Relaxed structures: IrSiTe

Films of IrSiTe with (010) faces were cut to different thicknesses. Each has the bulk's composition, and bare surfaces. Indices refer to the conventional cell of the ordered crystal (P21/c). The in-plane lattice was held at the bulk's, and all atoms relaxed.

IrSiTe (P21/c), relaxed in PBEsol (Quantum ESPRESSO):
{"group": "P2_1/c", "cell": {"a": 6.325, "b": 6.274, "c": 6.344, "beta": 113.73}, "sites": [["Ir", "4e", 0.2107, 0.5158, 0.7041], ["Si", "4e", 0.1428, 0.6497, 0.332], ["Te", "4e", 0.3392, 0.1196, 0.6412]]}

The (010) surface of IrSiTe (P21/c), 6.3 Å film, relaxed in HSE06 (VASP):
12
Lattice="6.3321 -0.0002 0 -2.5443 5.7747 0 0 0 18.0015" pbc="T T F"
Te 0.04 2.009 6.645
Si 1.955 4.921 6.584
Ir 3.95 1.188 7.608
Ir -0.08 4.546 7.592
Te 3.774 3.792 8.046
Si 1.726 0.869 8.346
Si 4.892 0.869 9.655
Te 0.608 3.792 9.955
Ir 0.784 1.188 10.394
Ir 3.086 4.545 10.409
Te 3.206 2.009 11.356
Si -1.211 4.921 11.417

The (010) surface of IrSiTe (P21/c), 6.3 Å film, relaxed in PBEsol (Quantum ESPRESSO):
12
Lattice="6.3445 0.0019 0 -2.5473 5.7891 0 0 0 18.0015" pbc="T T F"
Te 0.032 2.023 6.624
Si 1.959 4.94 6.572
Ir 3.956 1.177 7.606
Ir -0.077 4.572 7.575
Te 3.787 3.794 8.039
Si 1.735 0.868 8.348
Si 4.907 0.869 9.653
Te 0.615 3.793 9.962
Ir 0.783 1.176 10.396
Ir 3.095 4.573 10.426
Te 3.205 2.023 11.378
Si -1.214 4.939 11.43

The (010) surface of IrSiTe (P21/c), 6.3 Å film, relaxed in r2SCAN (VASP):
12
Lattice="6.3659 0.0115 0 -2.5472 5.826 0 0 0 18.0015" pbc="T T F"
Te 0.044 2.038 6.617
Si 1.96 4.981 6.576
Ir 3.979 1.198 7.611
Ir -0.075 4.593 7.593
Te 3.802 3.827 8.026
Si 1.746 0.875 8.338
Si 4.929 0.881 9.664
Te 0.619 3.821 9.975
Ir 0.796 1.192 10.39
Ir 3.108 4.599 10.409
Te 3.227 2.044 11.384
Si -1.223 4.976 11.426

The (010) surface of IrSiTe (P21/c), 9.4 Å film, relaxed in HSE06 (VASP):
18
Lattice="6.3321 -0.0002 0 -2.5443 5.7747 0 0 0 21.1338" pbc="T T F"
Te 0.017 1.981 6.616
Si 1.953 4.931 6.595
Ir 3.934 1.161 7.643
Ir -0.083 4.539 7.557
Te 3.764 3.785 8.069
Si 1.67 0.849 8.356
Si 4.944 0.82 9.634
Te 0.587 3.81 9.873
Ir 0.757 1.237 10.504
Ir 3.03 4.538 10.63
Te 3.201 1.965 11.261
Si -1.156 4.955 11.5
Si 2.118 4.925 12.778
Te 0.024 1.99 13.065
Ir -0.146 4.614 13.491
Ir 3.871 1.235 13.576
Si 1.835 0.844 14.539
Te 3.771 3.794 14.517

The (010) surface of IrSiTe (P21/c), 9.4 Å film, relaxed in PBEsol (Quantum ESPRESSO):
18
Lattice="6.3445 0.0019 0 -2.5473 5.7891 0 0 0 21.1338" pbc="T T F"
Te -0.015 2.011 6.585
Si 1.949 4.965 6.581
Ir -0.091 4.576 7.54
Ir 3.924 1.164 7.641
Te 3.765 3.799 8.07
Si 1.657 0.859 8.343
Si 4.965 0.812 9.612
Te 0.58 3.821 9.877
Ir 0.753 1.227 10.491
Ir 3.044 4.564 10.643
Te 3.217 1.97 11.257
Si -1.167 4.979 11.522
Si 2.14 4.932 12.791
Te 0.032 1.992 13.064
Ir -0.127 4.627 13.493
Ir 3.888 1.215 13.594
Te 3.813 3.78 14.549
Si 1.848 0.826 14.553

The (010) surface of IrSiTe (P21/c), 9.4 Å film, relaxed in r2SCAN (VASP):
18
Lattice="6.3659 0.0115 0 -2.5472 5.826 0 0 0 21.1338" pbc="T T F"
Te 0.019 2.011 6.579
Si 1.96 4.995 6.572
Ir -0.078 4.589 7.547
Ir 3.963 1.171 7.638
Te 3.79 3.82 8.041
Si 1.689 0.856 8.337
Si 4.981 0.83 9.631
Te 0.592 3.838 9.87
Ir 0.77 1.241 10.49
Ir 3.049 4.597 10.644
Te 3.226 1.999 11.263
Si -1.162 5.008 11.503
Si 2.13 4.981 12.797
Te 0.029 2.018 13.093
Ir -0.145 4.666 13.496
Ir 3.897 1.248 13.587
Si 1.859 0.843 14.562
Te 3.8 3.826 14.554

The (010) surface of IrSiTe (P21/c), 12.5 Å film, relaxed in HSE06 (VASP):
24
Lattice="6.3321 -0.0002 0 -2.5443 5.7747 0 0 0 24.2662" pbc="T T F"
Te 0.032 1.988 6.608
Si 1.975 4.931 6.59
Ir -0.067 4.54 7.55
Ir 3.951 1.168 7.635
Te 3.774 3.793 8.093
Si 1.692 0.853 8.353
Si 4.931 0.841 9.642
Te 0.588 3.814 9.863
Ir 0.758 1.24 10.496
Ir 3.023 4.553 10.65
Te 3.192 1.966 11.288
Si -1.123 4.959 11.504
Si 2.043 4.959 12.762
Te 0.026 1.966 12.978
Ir -0.143 4.553 13.616
Ir 3.924 1.24 13.771
Te 3.754 3.814 14.403
Si 1.765 0.841 14.624
Si 4.858 0.853 15.913
Te 0.608 3.794 16.173
Ir 0.785 1.168 16.631
Ir 3.099 4.54 16.717
Te 3.198 1.987 17.658
Si -1.191 4.931 17.676

The (010) surface of IrSiTe (P21/c), 12.5 Å film, relaxed in PBEsol (Quantum ESPRESSO):
24
Lattice="6.3445 0.0019 0 -2.5473 5.7891 0 0 0 24.2662" pbc="T T F"
Te 0.011 2.011 6.573
Si 1.981 4.958 6.565
Ir -0.064 4.57 7.528
Ir 3.95 1.163 7.626
Te 3.788 3.801 8.089
Si 1.691 0.855 8.338
Si 4.954 0.831 9.619
Te 0.587 3.819 9.862
Ir 0.759 1.225 10.48
Ir 3.041 4.574 10.659
Te 3.211 1.966 11.286
Si -1.128 4.975 11.517
Si 2.044 4.976 12.749
Te 0.038 1.965 12.98
Ir -0.131 4.573 13.608
Ir 3.932 1.225 13.786
Te 3.759 3.819 14.404
Si 1.782 0.83 14.647
Si 4.863 0.856 15.928
Te 0.615 3.8 16.177
Ir 0.778 1.162 16.64
Ir 3.109 4.571 16.738
Te 3.183 2.012 17.693
Si -1.191 4.957 17.701

The (010) surface of IrSiTe (P21/c), 12.5 Å film, relaxed in r2SCAN (VASP):
24
Lattice="6.3659 0.0115 0 -2.5472 5.826 0 0 0 24.2662" pbc="T T F"
Te 0.035 2.019 6.563
Si 1.982 4.993 6.554
Ir -0.06 4.59 7.531
Ir 3.981 1.177 7.62
Te 3.803 3.827 8.055
Si 1.712 0.86 8.326
Si 4.967 0.851 9.631
Te 0.593 3.844 9.853
Ir 0.771 1.244 10.476
Ir 3.041 4.611 10.653
Te 3.217 1.999 11.284
Si -1.131 5.009 11.499
Si 2.052 5.015 12.767
Te 0.034 1.993 12.982
Ir -0.142 4.605 13.613
Ir 3.954 1.249 13.791
Te 3.776 3.849 14.413
Si 1.784 0.845 14.635
Si 4.895 0.866 15.94
Te 0.62 3.822 16.211
Ir 0.798 1.171 16.647
Ir 3.123 4.596 16.735
Te 3.218 2.025 17.703
Si -1.201 4.988 17.712
